Relaxed structures: CdZnSe2

In CdZnSe2, every Zn atom was replaced by Hg or Pb. Each began in the structure of CdZnSe2, and the atoms and the lattice relaxed within its symmetry.

CdZnSe2 (P-4m2), relaxed in MS2 (VASP):
{"group": "P-4m2", "cell": {"a": 4.129, "c": 5.983}, "sites": [["Cd", "1a", 0, 0, 0], ["Se", "2g", 0, 0.5, 0.274], ["Zn", "1c", 0.5, 0.5, 0.5]]}

CdHgSe2 (P-4m2), relaxed in MS2 (VASP):
{"group": "P-4m2", "cell": {"a": 4.35, "c": 6.125}, "sites": [["Cd", "1a", 0, 0, 0], ["Hg", "1c", 0.5, 0.5, 0.5], ["Se", "2g", 0, 0.5, 0.2482]]}

CdPbSe2 (P-4m2), unstable to distortion according to a learned potential, relaxed in r2SCAN (VASP):
{"group": "P-4m2", "cell": {"a": 4.521, "c": 6.679}, "sites": [["Cd", "1a", 0, 0, 0], ["Pb", "1c", 0.5, 0.5, 0.5], ["Se", "2g", 0, 0.5, 0.2164]]}

CdPbSe2 (P-4m2), unstable to distortion according to a learned potential, relaxed in PBE (GPAW):
{"group": "P-4m2", "cell": {"a": 4.576, "c": 6.673}, "sites": [["Cd", "1a", 0, 0, 0], ["Pb", "1c", 0.5, 0.5, 0.5], ["Se", "2g", 0, 0.5, 0.2168]]}

CdPbSe2 (P-4m2), unstable to distortion according to a learned potential, relaxed in MS2 (VASP):
{"group": "P-4m2", "cell": {"a": 4.506, "c": 6.661}, "sites": [["Cd", "1a", 0, 0, 0], ["Pb", "1c", 0.5, 0.5, 0.5], ["Se", "2g", 0, 0.5, 0.2168]]}
